Relaxed structures from a DFT study of La on Al's site in Al2O3 (R-3c)

They can include metastable forms and reference structures, such as a clean host or a free molecule. Learned potentials proposed many of the starting structures, and made any amorphous part.

A periodic cell (Al75LaO114, charge +1, atomic moments summing to 0.9 μB), relaxed in r2SCAN:
190
Lattice="7.1392 9.6176 4.3319 11.8987 -1.3739 -4.3319 -4.7595 10.9915 -4.3319" pbc="T T T"
O 8.111 7.694 -7.6
O 5.067 9.738 -7.605
O 8.245 11.388 -7.591
La 7.173 9.569 -7.26
Al 7.141 6.753 -6.176
Al 4.669 11.016 -6.222
Al 9.579 11.05 -6.191
O 8.791 4.214 -5.404
O 6.195 5.443 -5.395
O 10.98 5.498 -5.424
O 4.025 6.748 -5.422
O 8.803 6.726 -5.387
O 1.647 8.344 -5.426
O 11.17 8.352 -5.42
O 3.803 9.612 -5.397
O 1.626 10.876 -5.405
O 6.325 10.909 -5.36
O 11.201 10.885 -5.401
O 4.002 12.497 -5.404
O 8.8 12.508 -5.388
O 6.209 13.74 -5.421
O 10.98 13.75 -5.406
O 8.78 15.006 -5.424
O 6.417 8.246 -5.344
O 8.674 9.668 -5.339
Al 7.14 4.098 -4.553
Al 11.904 4.166 -4.577
Al 0.037 8.203 -4.581
Al 4.748 8.227 -4.558
Al 9.531 8.242 -4.551
Al 2.362 12.358 -4.563
Al 7.13 12.376 -4.56
Al 11.898 12.374 -4.561
Al 9.473 16.472 -4.58
Al -2.243 9.557 -4.151
Al 11.87 1.505 -4.13
Al 4.751 5.48 -4.082
Al 9.509 5.492 -4.078
Al 2.376 9.617 -4.088
Al 7.139 9.611 -4.136
Al 11.902 9.62 -4.083
Al 4.747 13.737 -4.09
Al 9.516 13.737 -4.085
Al 11.789 17.799 -4.131
O 12.627 2.934 -3.264
O 10.431 4.122 -3.253
O 3.105 5.383 -3.253
O 12.62 5.41 -3.262
O 0.746 6.966 -3.263
O -1.406 8.195 -3.265
O 12.811 8.243 -3.253
O 0.722 9.504 -3.256
O 5.483 15.213 -3.253
O 10.245 15.223 -3.256
O 8.038 16.471 -3.261
O 10.183 17.724 -3.262
O 7.945 0.069 -3.225
O 10.238 1.247 -3.243
O 7.855 2.862 -3.246
O 5.674 4.113 -3.239
O 7.857 5.382 -3.243
O 5.471 6.959 -3.228
O 10.243 6.977 -3.244
O 3.296 8.24 -3.249
O 8.063 8.244 -3.242
O 5.487 9.493 -3.249
O 10.265 9.501 -3.224
O -1.693 11.103 -3.235
O 3.106 11.099 -3.245
O 7.854 11.103 -3.246
O 12.625 11.106 -3.244
O 0.92 12.36 -3.247
O 5.669 12.372 -3.238
O 10.437 12.361 -3.245
O 3.099 13.622 -3.245
O 7.863 13.626 -3.247
O 12.623 13.624 -3.249
O -1.555 13.674 -3.219
O 15.002 15.096 -3.204
O 12.846 16.502 -3.238
Al 4.744 2.754 -2.407
Al 9.508 2.753 -2.403
Al 14.277 2.77 -2.408
Al -2.353 6.841 -2.395
Al 2.384 6.871 -2.411
Al 7.133 6.873 -2.407
Al 11.886 6.873 -2.411
Al 0 10.987 -2.4
Al 4.76 10.979 -2.41
Al 9.506 10.984 -2.409
Al 14.266 10.978 -2.405
Al 2.385 15.104 -2.415
Al 7.135 15.099 -2.413
Al 11.884 15.103 -2.402
Al 9.488 19.235 -2.411
Al 4.754 0.005 -1.936
Al 2.386 4.145 -1.948
Al 7.129 4.126 -1.918
Al 11.888 4.13 -1.932
Al 0.011 8.243 -1.931
Al 4.759 8.241 -1.925
Al 9.509 8.243 -1.921
Al 14.242 8.242 -1.946
Al 2.383 12.354 -1.923
Al 7.135 12.354 -1.925
Al 11.885 12.356 -1.919
Al 16.646 12.356 -1.934
Al -0.005 16.48 -1.937
Al 4.77 16.452 -1.95
Al 9.509 16.475 -1.933
O 4.033 1.489 -1.083
O 6.213 2.747 -1.078
O 1.458 2.782 -1.135
O -0.735 4.027 -1.093
O 4.03 4.016 -1.088
O 8.781 4.011 -1.085
O 1.651 5.618 -1.093
O 6.404 5.609 -1.073
O 11.159 5.604 -1.093
O 15.916 5.601 -1.089
O 3.836 6.872 -1.08
O 8.588 6.871 -1.077
O 13.338 6.866 -1.091
O 1.65 8.134 -1.095
O 6.404 8.129 -1.071
O 11.157 8.128 -1.078
O 15.89 8.118 -1.136
O 4.032 9.724 -1.079
O 8.781 9.724 -1.071
O 13.527 9.728 -1.092
O 1.457 10.986 -1.085
O 6.212 10.985 -1.073
O 10.963 10.984 -1.075
O 15.712 10.997 -1.089
O 4.031 12.246 -1.078
O 8.78 12.244 -1.079
O 13.534 12.25 -1.078
O 1.648 13.839 -1.082
O 6.407 13.839 -1.084
O 11.157 13.842 -1.086
O 3.835 15.097 -1.088
O 8.594 15.105 -1.095
O 1.644 16.349 -1.088
O 6.413 16.359 -1.093
O 4.049 17.941 -1.137
O 6.229 19.218 -1.099
Al 2.42 1.456 -0.252
Al 9.513 5.491 -0.254
Al 2.376 9.615 -0.252
Al 16.554 9.627 -0.252
Al 9.511 13.733 -0.253
Al 2.396 17.768 -0.282
Al 4.752 5.501 -0.247
Al 7.132 9.613 -0.249
Al 11.882 9.609 -0.246
Al 4.765 13.727 -0.246
Al 4.802 2.767 0.239
Al 2.373 6.872 0.229
Al 7.134 6.863 0.241
Al 11.89 6.864 0.23
Al 4.751 10.987 0.24
Al 9.513 10.991 0.241
Al 14.219 11.016 0.243
Al 2.371 15.045 0.23
Al 7.139 15.105 0.229
O 5.502 4.251 1.079
O 3.306 5.508 1.081
O 8.058 5.486 1.077
O 10.249 6.74 1.063
O 5.493 6.776 1.11
O 3.089 8.351 1.063
O 7.858 8.353 1.105
O 12.602 8.353 1.079
O 5.679 9.613 1.103
O 10.407 9.611 1.107
O 3.098 10.876 1.076
O 7.861 10.871 1.105
O 12.582 10.884 1.08
O 5.495 12.454 1.104
O 10.241 12.479 1.076
O 3.305 13.708 1.079
O 8.059 13.746 1.063
O 5.492 14.981 1.08
Al 9.516 8.201 1.89
Al 4.718 8.255 1.897
Al 7.159 12.381 1.904
Al 7.131 9.62 2.387
O 6.411 11.061 3.349
O 6.254 8.274 3.363
O 8.736 9.512 3.37

A periodic cell (Al31LaO48), relaxed in HSE06:
80
Lattice="-4.7595 -8.2436 0 -9.5189 0 0 -4.7595 -2.7479 -8.6638" pbc="T T T"
Al -9.518 -8.132 -8.459
Al -11.795 -4.178 -8.459
Al -7.233 -4.184 -8.459
Al -14.276 -8.247 -8.423
O -13.455 -9.575 -7.554
O -8.386 -9.216 -7.596
O -11.153 -8.398 -7.567
O -15.836 -8.291 -7.554
O -13.535 -6.872 -7.553
O -8.754 -6.693 -7.602
O -10.932 -5.56 -7.603
O -6.183 -5.467 -7.567
O -13.298 -4.618 -7.595
O -8.86 -4.239 -7.602
O -6.86 -2.66 -7.596
O -11.209 -2.626 -7.568
La -4.75 -2.755 -7.289
Al -11.887 -6.894 -6.736
Al -7.121 -6.854 -6.735
Al -9.539 -2.747 -6.735
Al -9.516 -5.499 -6.261
Al -16.604 -9.556 -6.209
Al -11.977 -9.609 -6.209
Al -14.245 -5.575 -6.209
O -14.99 -9.727 -5.377
O -12.637 -8.127 -5.377
O -7.852 -8.102 -5.379
O -15.199 -6.888 -5.377
O -10.432 -6.879 -5.419
O -12.601 -5.64 -5.379
O -7.862 -5.603 -5.419
O -10.253 -4.016 -5.419
O -8.094 -2.757 -5.379
O -10.338 -9.694 -5.348
O -5.473 -4.114 -5.348
O -12.737 -2.69 -5.348
Al -9.529 -8.251 -4.579
Al -11.892 -4.111 -4.58
Al -7.125 -4.135 -4.579
Al -14.275 -8.247 -4.549
Al -4.756 -2.751 -4.187
Al -11.893 -6.863 -4.078
Al -7.145 -6.874 -4.078
Al -9.509 -2.757 -4.078
O -8.805 -6.978 -3.256
O -11.153 -5.37 -3.257
O -8.588 -4.143 -3.257
O -3.815 -4.101 -3.268
O -6.396 -2.889 -3.267
O -4.057 -1.259 -3.268
O -11.006 -8.228 -3.204
O -6.208 -8.247 -3.218
O -13.549 -6.987 -3.218
O -6.405 -5.424 -3.203
O -11.134 -2.839 -3.202
O -8.788 -1.258 -3.219
Al -9.515 -5.498 -2.415
Al -4.721 -5.471 -2.436
Al -7.129 -1.419 -2.436
Al -2.416 -1.36 -2.436
Al -9.542 -8.24 -1.957
Al -7.128 -4.151 -1.957
Al -11.876 -4.104 -1.957
Al -14.275 -8.247 -1.926
O -7.903 -8.371 -1.146
O -10.247 -6.754 -1.093
O -12.807 -5.46 -1.146
O -8.063 -5.505 -1.092
O -10.236 -4.238 -1.092
O -5.475 -4.238 -1.1
O -7.836 -2.668 -1.147
O -3.109 -2.632 -1.1
O -5.683 -1.384 -1.099
O -12.671 -8.343 -0.969
O -5.475 -6.814 -0.966
O -10.399 -1.343 -0.966
Al -4.756 -2.751 -0.25
Al -7.229 -6.884 -0.241
Al -11.859 -6.786 -0.24
Al -9.458 -2.825 -0.24

A periodic cell (Al31LaO48, charge +1, net moment 1 μB), relaxed in HSE06:
80
Lattice="-4.7595 -8.2436 0 -9.5189 0 0 -4.7595 -2.7479 -8.6638" pbc="T T T"
Al -14.292 -8.26 -8.477
Al -9.516 -8.138 -8.451
Al -11.76 -4.195 -8.492
Al -7.249 -4.16 -8.456
O -13.444 -9.539 -7.553
O -8.398 -9.248 -7.583
O -11.147 -8.379 -7.562
O -15.828 -8.285 -7.561
O -8.753 -6.691 -7.603
O -10.925 -5.552 -7.597
O -6.172 -5.463 -7.579
O -13.313 -4.778 -7.62
O -8.857 -4.225 -7.6
O -11.221 -2.644 -7.567
O -6.825 -2.634 -7.594
O -13.497 -6.832 -7.484
La -4.729 -2.813 -7.284
Al -11.81 -6.891 -6.68
Al -7.129 -6.854 -6.742
Al -9.539 -2.734 -6.732
Al -9.496 -5.479 -6.256
Al -16.61 -9.554 -6.199
Al -11.958 -9.603 -6.21
Al -14.276 -5.593 -6.126
O -14.991 -9.729 -5.383
O -10.316 -9.702 -5.37
O -12.627 -8.118 -5.376
O -7.851 -8.099 -5.382
O -15.207 -6.907 -5.367
O -10.416 -6.863 -5.404
O -12.6 -5.632 -5.367
O -7.847 -5.601 -5.423
O -10.249 -4.01 -5.415
O -12.739 -2.705 -5.356
O -8.09 -2.746 -5.387
O -5.473 -4.114 -5.347
Al -9.522 -8.253 -4.583
Al -11.882 -4.111 -4.567
Al -7.135 -4.127 -4.578
Al -14.271 -8.259 -4.544
Al -4.753 -2.749 -4.177
Al -11.894 -6.86 -4.054
Al -7.147 -6.876 -4.072
Al -9.511 -2.758 -4.083
O -8.804 -6.982 -3.255
O -8.588 -4.141 -3.26
O -3.817 -4.101 -3.263
O -6.396 -2.891 -3.275
O -4.057 -1.257 -3.272
O -11.006 -8.233 -3.205
O -6.208 -8.246 -3.218
O -13.549 -6.985 -3.211
O -11.155 -5.368 -3.249
O -6.408 -5.421 -3.203
O -11.134 -2.836 -3.197
O -8.792 -1.256 -3.221
Al -7.13 -1.426 -2.459
Al -9.512 -5.503 -2.443
Al -4.729 -5.468 -2.429
Al -2.423 -1.353 -2.444
Al -9.54 -8.24 -1.958
Al -11.896 -4.108 -1.96
Al -7.126 -4.15 -1.959
Al -14.277 -8.227 -1.934
O -7.856 -2.667 -1.158
O -7.905 -8.361 -1.136
O -10.257 -6.757 -1.095
O -12.811 -5.465 -1.136
O -8.074 -5.49 -1.082
O -10.243 -4.248 -1.093
O -5.477 -4.237 -1.098
O -3.1 -2.625 -1.097
O -5.678 -1.395 -1.114
O -5.473 -6.805 -0.966
O -10.41 -1.314 -0.974
O -12.688 -8.367 -0.941
Al -9.541 -2.785 -0.36
Al -4.744 -2.759 -0.255
Al -7.215 -6.867 -0.243
Al -11.871 -6.798 -0.24

A periodic cell (Al31LaO48, charge +2, net moment 2 μB), relaxed in HSE06:
80
Lattice="-4.7595 -8.2436 0 -9.5189 0 0 -4.7595 -2.7479 -8.6638" pbc="T T T"
Al -14.257 -8.239 -8.53
Al -9.49 -8.095 -8.485
Al -11.806 -4.205 -8.452
Al -7.259 -4.197 -8.487
O -8.241 -9.188 -7.623
O -11.131 -8.401 -7.584
O -8.752 -6.696 -7.596
O -10.944 -5.568 -7.6
O -6.21 -5.448 -7.562
O -13.343 -4.596 -7.584
O -8.857 -4.245 -7.599
O -11.2 -2.631 -7.574
O -6.954 -2.563 -7.615
O -13.429 -9.622 -7.489
O -15.856 -8.28 -7.473
O -13.577 -6.907 -7.546
La -4.772 -2.708 -7.268
Al -11.89 -6.9 -6.734
Al -7.157 -6.79 -6.675
Al -9.565 -2.816 -6.688
Al -9.536 -5.515 -6.254
Al -14.255 -5.564 -6.202
Al -16.584 -9.586 -6.134
Al -11.969 -9.582 -6.125
O -14.968 -9.73 -5.375
O -10.325 -9.691 -5.352
O -12.645 -8.118 -5.371
O -7.855 -8.111 -5.371
O -15.21 -6.883 -5.378
O -10.441 -6.888 -5.416
O -12.61 -5.644 -5.389
O -7.881 -5.602 -5.4
O -5.486 -4.089 -5.374
O -10.259 -4.026 -5.411
O -8.087 -2.762 -5.37
O -12.75 -2.702 -5.364
Al -9.525 -8.239 -4.567
Al -11.899 -4.129 -4.582
Al -7.13 -4.136 -4.572
Al -14.277 -8.235 -4.536
Al -4.758 -2.753 -4.17
Al -11.894 -6.864 -4.08
Al -7.145 -6.878 -4.06
Al -9.501 -2.756 -4.055
O -11.158 -5.373 -3.26
O -8.582 -4.139 -3.251
O -3.811 -4.101 -3.281
O -6.394 -2.888 -3.268
O -4.059 -1.26 -3.272
O -11.007 -8.226 -3.195
O -6.207 -8.249 -3.213
O -13.548 -6.991 -3.218
O -8.804 -6.981 -3.249
O -6.4 -5.425 -3.199
O -11.135 -2.837 -3.207
O -8.785 -1.262 -3.212
Al -9.517 -5.493 -2.471
Al -4.707 -5.465 -2.464
Al -2.423 -1.365 -2.453
Al -7.124 -1.427 -2.435
Al -9.531 -8.255 -1.963
Al -11.879 -4.101 -1.964
Al -7.121 -4.133 -1.963
Al -14.274 -8.267 -1.945
O -12.787 -5.478 -1.155
O -7.887 -8.352 -1.15
O -10.226 -6.755 -1.077
O -8.058 -5.505 -1.098
O -10.242 -4.246 -1.089
O -5.466 -4.24 -1.111
O -7.847 -2.674 -1.13
O -3.12 -2.63 -1.111
O -5.689 -1.38 -1.096
O -12.69 -8.379 -0.972
O -5.415 -6.821 -0.951
O -10.413 -1.321 -0.938
Al -11.86 -6.896 -0.363
Al -7.13 -6.839 -0.357
Al -4.767 -2.744 -0.257
Al -9.486 -2.809 -0.245

A periodic cell (Al31LaO48, charge +4), relaxed in HSE06:
80
Lattice="-4.7595 -8.2436 0 -9.5189 0 0 -4.7595 -2.7479 -8.6638" pbc="T T T"
Al -7.326 -4.218 -8.566
Al -14.293 -8.108 -8.52
Al -9.474 -8.126 -8.447
Al -11.681 -4.065 -8.412
O -12.05 -10.572 -7.644
O -8.377 -9.352 -7.637
O -11.148 -8.388 -7.575
O -15.777 -8.246 -7.573
O -8.71 -6.713 -7.611
O -13.546 -6.645 -7.572
O -10.924 -5.543 -7.602
O -6.122 -5.309 -7.553
O -8.83 -4.274 -7.595
O -11.027 -2.533 -7.644
O -13.297 -9.841 -7.518
La -5.052 -2.696 -7.344
O -12.868 -4.055 -6.903
Al -11.864 -6.874 -6.743
Al -7.097 -6.819 -6.721
Al -9.565 -2.892 -6.625
Al -16.517 -9.516 -6.382
Al -9.502 -5.574 -6.26
Al -14.253 -5.556 -6.059
Al -11.958 -9.546 -5.959
O -12.666 -3.091 -5.823
O -14.995 -9.766 -5.401
O -7.827 -8.178 -5.423
O -12.712 -8.113 -5.383
O -15.218 -6.89 -5.373
O -10.438 -6.93 -5.424
O -7.863 -5.644 -5.408
O -10.224 -4.093 -5.392
O -10.303 -9.747 -5.343
O -12.606 -5.72 -5.314
O -5.529 -4.077 -5.313
O -8.076 -2.775 -5.341
Al -9.487 -8.265 -4.607
Al -14.328 -8.264 -4.531
Al -11.838 -4.249 -4.542
Al -7.191 -4.189 -4.524
Al -11.912 -6.916 -4.052
Al -7.149 -6.895 -4.087
Al -4.916 -2.8 -4.066
Al -9.517 -2.76 -4.041
O -4.062 -1.325 -3.365
O -8.8 -7.012 -3.267
O -3.837 -4.099 -3.317
O -11.194 -2.857 -3.287
O -11.011 -8.257 -3.202
O -6.22 -8.265 -3.224
O -13.571 -7.006 -3.203
O -11.177 -5.408 -3.238
O -6.443 -5.433 -3.171
O -8.614 -4.135 -3.213
O -6.48 -2.874 -3.185
O -8.813 -1.276 -3.187
Al -9.537 -5.52 -2.477
Al -4.737 -5.473 -2.451
Al -2.467 -1.375 -2.546
Al -7.164 -1.373 -2.36
Al -14.257 -8.25 -1.95
Al -9.562 -8.234 -1.97
Al -11.924 -4.115 -1.979
Al -7.153 -4.073 -1.904
O -7.887 -8.359 -1.2
O -3.128 -2.632 -1.154
O -10.201 -6.712 -1.099
O -12.821 -5.458 -1.149
O -8.104 -5.424 -1.059
O -5.491 -4.252 -1.097
O -10.286 -4.203 -1.126
O -5.658 -1.383 -1.104
O -12.654 -8.353 -0.954
O -5.433 -6.833 -0.974
O -7.89 -2.578 -0.981
O -10.401 -1.265 -0.879
Al -7.135 -6.777 -0.55
Al -11.849 -6.793 -0.319
Al -9.571 -2.809 -0.322
Al -4.78 -2.78 -0.259

A periodic cell (Al31LaO48, charge -1, net moment 1 μB), relaxed in HSE06:
80
Lattice="-4.7595 -8.2436 0 -9.5189 0 0 -4.7595 -2.7479 -8.6638" pbc="T T T"
Al -9.525 -8.133 -8.45
Al -11.792 -4.172 -8.453
Al -7.229 -4.189 -8.452
Al -14.275 -8.247 -8.425
O -13.458 -9.573 -7.554
O -8.382 -9.213 -7.593
O -11.164 -8.392 -7.567
O -15.833 -8.291 -7.554
O -13.538 -6.875 -7.553
O -8.758 -6.694 -7.6
O -10.931 -5.556 -7.6
O -6.184 -5.478 -7.567
O -13.296 -4.624 -7.595
O -8.858 -4.242 -7.6
O -6.866 -2.659 -7.596
O -11.198 -2.621 -7.567
La -4.757 -2.753 -7.299
Al -11.89 -6.89 -6.739
Al -7.122 -6.859 -6.738
Al -9.534 -2.746 -6.738
Al -9.516 -5.498 -6.26
Al -16.606 -9.56 -6.211
Al -11.971 -9.608 -6.21
Al -14.248 -5.571 -6.209
O -14.992 -9.726 -5.375
O -12.637 -8.129 -5.376
O -7.849 -8.102 -5.38
O -15.198 -6.888 -5.375
O -10.432 -6.878 -5.415
O -12.601 -5.641 -5.381
O -7.862 -5.604 -5.416
O -10.252 -4.015 -5.416
O -8.096 -2.755 -5.38
O -10.339 -9.694 -5.341
O -5.472 -4.115 -5.34
O -12.737 -2.69 -5.344
Al -9.527 -8.251 -4.581
Al -11.894 -4.112 -4.581
Al -7.126 -4.132 -4.58
Al -14.275 -8.247 -4.548
Al -4.757 -2.751 -4.189
Al -11.891 -6.865 -4.079
Al -7.143 -6.873 -4.079
Al -9.511 -2.757 -4.079
O -8.804 -6.979 -3.258
O -11.154 -5.37 -3.259
O -8.588 -4.143 -3.259
O -3.814 -4.101 -3.267
O -6.397 -2.889 -3.267
O -4.056 -1.258 -3.268
O -11.003 -8.228 -3.205
O -6.209 -8.247 -3.22
O -13.548 -6.986 -3.221
O -6.406 -5.421 -3.204
O -11.136 -2.84 -3.205
O -8.789 -1.26 -3.221
Al -9.515 -5.499 -2.417
Al -4.721 -5.472 -2.434
Al -7.13 -1.419 -2.435
Al -2.417 -1.359 -2.435
Al -9.542 -8.24 -1.956
Al -7.127 -4.151 -1.955
Al -11.876 -4.104 -1.956
Al -14.274 -8.246 -1.927
O -7.905 -8.372 -1.146
O -10.247 -6.752 -1.096
O -12.807 -5.457 -1.145
O -8.066 -5.506 -1.096
O -10.234 -4.241 -1.096
O -5.475 -4.239 -1.1
O -7.834 -2.67 -1.147
O -3.108 -2.631 -1.1
O -5.682 -1.384 -1.1
O -12.669 -8.343 -0.971
O -5.475 -6.813 -0.967
O -10.396 -1.343 -0.965
Al -4.756 -2.751 -0.251
Al -7.231 -6.887 -0.241
Al -11.86 -6.783 -0.24
Al -9.455 -2.828 -0.24

A periodic cell (Al31LaO48, charge +3, net moment 1 μB), relaxed in HSE06:
80
Lattice="-4.7595 -8.2436 0 -9.5189 0 0 -4.7595 -2.7479 -8.6638" pbc="T T T"
Al -14.262 -8.157 -8.465
Al -9.49 -8.124 -8.459
Al -7.308 -4.173 -8.53
Al -11.67 -4.07 -8.411
O -7.1 -2.526 -7.65
O -8.37 -9.306 -7.637
O -11.159 -8.401 -7.574
O -15.798 -8.219 -7.581
O -8.723 -6.703 -7.615
O -13.537 -6.627 -7.561
O -10.929 -5.557 -7.608
O -6.118 -5.331 -7.557
O -8.858 -4.26 -7.607
O -11.047 -2.521 -7.649
O -13.462 -9.549 -7.448
La -4.954 -2.729 -7.379
O -12.813 -4.088 -6.862
Al -11.867 -6.88 -6.721
Al -7.104 -6.804 -6.73
Al -9.524 -2.813 -6.674
Al -16.509 -9.489 -6.382
Al -9.511 -5.542 -6.266
Al -11.985 -9.569 -6.113
Al -14.253 -5.564 -6.059
O -12.644 -3.096 -5.806
O -15.016 -9.752 -5.384
O -10.315 -9.752 -5.375
O -7.835 -8.166 -5.422
O -12.677 -8.131 -5.368
O -15.217 -6.897 -5.368
O -10.432 -6.918 -5.429
O -7.866 -5.635 -5.421
O -10.228 -4.066 -5.407
O -8.095 -2.765 -5.359
O -12.612 -5.735 -5.288
O -5.523 -4.084 -5.319
Al -9.504 -8.278 -4.622
Al -14.308 -8.267 -4.531
Al -11.83 -4.252 -4.533
Al -7.192 -4.175 -4.542
Al -7.154 -6.898 -4.08
Al -9.523 -2.763 -4.063
Al -4.922 -2.797 -4.092
Al -11.908 -6.929 -4.045
O -4.057 -1.333 -3.374
O -8.81 -7.013 -3.276
O -3.839 -4.096 -3.312
O -11.192 -2.863 -3.277
O -11.011 -8.268 -3.199
O -6.224 -8.267 -3.225
O -13.571 -7.011 -3.194
O -11.172 -5.411 -3.237
O -6.442 -5.427 -3.187
O -8.617 -4.139 -3.219
O -6.484 -2.882 -3.196
O -8.817 -1.278 -3.19
Al -9.531 -5.525 -2.451
Al -4.747 -5.474 -2.453
Al -2.464 -1.374 -2.518
Al -7.174 -1.388 -2.371
Al -9.562 -8.235 -1.977
Al -11.917 -4.112 -1.97
Al -14.281 -8.248 -1.946
Al -7.156 -4.101 -1.909
O -7.91 -8.363 -1.198
O -12.83 -5.457 -1.159
O -10.215 -6.726 -1.111
O -8.092 -5.45 -1.057
O -10.277 -4.233 -1.117
O -5.49 -4.245 -1.102
O -3.115 -2.627 -1.134
O -5.667 -1.388 -1.112
O -5.463 -6.828 -0.965
O -7.892 -2.589 -0.99
O -12.669 -8.352 -0.935
O -10.397 -1.293 -0.913
Al -7.176 -6.816 -0.395
Al -11.848 -6.779 -0.32
Al -9.578 -2.831 -0.327
Al -4.767 -2.774 -0.262

A periodic cell (Al31LaO48), relaxed in DD-RSH-CAM:
80
Lattice="-4.7595 -8.2436 0 -9.5189 0 0 -4.7595 -2.7479 -8.6638" pbc="T T T"
Al -9.513 -8.131 -8.461
Al -11.797 -4.183 -8.461
Al -7.236 -4.18 -8.461
Al -14.276 -8.246 -8.418
O -13.456 -9.575 -7.555
O -8.381 -9.22 -7.609
O -11.153 -8.399 -7.567
O -15.836 -8.29 -7.555
O -13.535 -6.873 -7.554
O -8.756 -6.693 -7.601
O -10.931 -5.558 -7.602
O -6.183 -5.466 -7.567
O -13.304 -4.621 -7.607
O -8.859 -4.241 -7.601
O -6.859 -2.653 -7.609
O -11.209 -2.626 -7.568
La -4.749 -2.756 -7.281
Al -11.886 -6.895 -6.736
Al -7.12 -6.853 -6.735
Al -9.54 -2.746 -6.735
Al -9.516 -5.499 -6.263
Al -16.602 -9.554 -6.21
Al -11.981 -9.609 -6.21
Al -14.243 -5.578 -6.21
O -14.989 -9.727 -5.378
O -12.637 -8.126 -5.378
O -7.851 -8.101 -5.38
O -15.199 -6.889 -5.377
O -10.435 -6.879 -5.418
O -12.6 -5.642 -5.38
O -7.861 -5.606 -5.418
O -10.252 -4.014 -5.419
O -8.096 -2.758 -5.38
O -10.341 -9.692 -5.341
O -5.474 -4.117 -5.341
O -12.734 -2.689 -5.34
Al -9.53 -8.249 -4.577
Al -11.89 -4.112 -4.577
Al -7.126 -4.137 -4.576
Al -14.275 -8.247 -4.548
Al -4.756 -2.75 -4.183
Al -11.894 -6.863 -4.079
Al -7.145 -6.875 -4.079
Al -9.509 -2.756 -4.08
O -8.807 -6.979 -3.256
O -11.153 -5.368 -3.257
O -8.586 -4.144 -3.257
O -3.809 -4.102 -3.267
O -6.399 -2.893 -3.267
O -4.059 -1.253 -3.267
O -11.005 -8.229 -3.202
O -6.206 -8.249 -3.218
O -13.552 -6.987 -3.218
O -6.404 -5.423 -3.202
O -11.134 -2.839 -3.201
O -8.787 -1.256 -3.219
Al -9.515 -5.498 -2.413
Al -4.718 -5.469 -2.437
Al -7.13 -1.423 -2.437
Al -2.42 -1.358 -2.437
Al -9.545 -8.239 -1.958
Al -7.127 -4.154 -1.958
Al -11.874 -4.102 -1.957
Al -14.275 -8.247 -1.927
O -7.832 -2.671 -1.151
O -7.907 -8.372 -1.149
O -10.248 -6.751 -1.092
O -12.806 -5.455 -1.15
O -8.066 -5.507 -1.091
O -10.232 -4.24 -1.091
O -5.472 -4.242 -1.097
O -3.108 -2.627 -1.097
O -5.688 -1.386 -1.097
O -12.673 -8.345 -0.966
O -5.473 -6.815 -0.964
O -10.399 -1.341 -0.964
Al -7.232 -6.884 -0.242
Al -11.858 -6.784 -0.241
Al -9.456 -2.827 -0.241
Al -4.756 -2.751 -0.246

A periodic cell (Al31LaO48, charge -1, net moment 1 μB), relaxed in DD-RSH-CAM:
80
Lattice="-4.7595 -8.2436 0 -9.5189 0 0 -4.7595 -2.7479 -8.6638" pbc="T T T"
Al -9.518 -8.132 -8.458
Al -11.794 -4.18 -8.46
Al -7.234 -4.184 -8.459
Al -14.275 -8.247 -8.42
O -13.458 -9.575 -7.554
O -8.382 -9.218 -7.604
O -11.158 -8.398 -7.564
O -15.835 -8.29 -7.554
O -13.535 -6.875 -7.553
O -8.758 -6.692 -7.599
O -10.93 -5.556 -7.6
O -6.18 -5.469 -7.562
O -13.302 -4.624 -7.606
O -8.858 -4.244 -7.599
O -6.862 -2.655 -7.608
O -11.209 -2.623 -7.563
La -4.759 -2.748 -7.28
Al -11.886 -6.895 -6.738
Al -7.12 -6.853 -6.737
Al -9.54 -2.747 -6.738
Al -9.515 -5.498 -6.262
Al -16.602 -9.553 -6.209
Al -11.978 -9.608 -6.209
Al -14.244 -5.579 -6.208
O -14.99 -9.727 -5.376
O -12.637 -8.127 -5.377
O -7.848 -8.099 -5.381
O -15.199 -6.89 -5.376
O -10.435 -6.877 -5.417
O -12.599 -5.643 -5.382
O -7.86 -5.607 -5.418
O -10.251 -4.013 -5.418
O -8.098 -2.756 -5.381
O -10.339 -9.693 -5.341
O -5.471 -4.117 -5.341
O -12.735 -2.689 -5.343
Al -9.53 -8.249 -4.579
Al -11.891 -4.111 -4.579
Al -7.126 -4.135 -4.579
Al -14.275 -8.247 -4.545
Al -4.757 -2.75 -4.185
Al -11.892 -6.864 -4.078
Al -7.144 -6.874 -4.077
Al -9.51 -2.757 -4.078
O -8.807 -6.981 -3.258
O -11.154 -5.367 -3.259
O -8.584 -4.144 -3.259
O -3.81 -4.1 -3.269
O -6.399 -2.893 -3.269
O -4.059 -1.254 -3.27
O -11.001 -8.228 -3.205
O -6.207 -8.248 -3.219
O -13.551 -6.988 -3.22
O -6.406 -5.419 -3.205
O -11.138 -2.842 -3.205
O -8.789 -1.257 -3.22
Al -9.515 -5.499 -2.416
Al -4.717 -5.469 -2.439
Al -7.13 -1.423 -2.439
Al -2.422 -1.358 -2.44
Al -9.546 -8.239 -1.956
Al -7.126 -4.154 -1.955
Al -11.874 -4.101 -1.955
Al -14.275 -8.246 -1.921
O -7.909 -8.375 -1.149
O -10.247 -6.749 -1.092
O -12.808 -5.453 -1.148
O -8.068 -5.508 -1.093
O -10.232 -4.242 -1.093
O -5.472 -4.242 -1.097
O -7.83 -2.671 -1.15
O -3.107 -2.628 -1.097
O -5.686 -1.386 -1.097
O -12.67 -8.346 -0.966
O -5.473 -6.812 -0.962
O -10.397 -1.342 -0.958
Al -7.232 -6.888 -0.244
Al -11.861 -6.782 -0.243
Al -9.453 -2.829 -0.244
Al -4.755 -2.75 -0.249
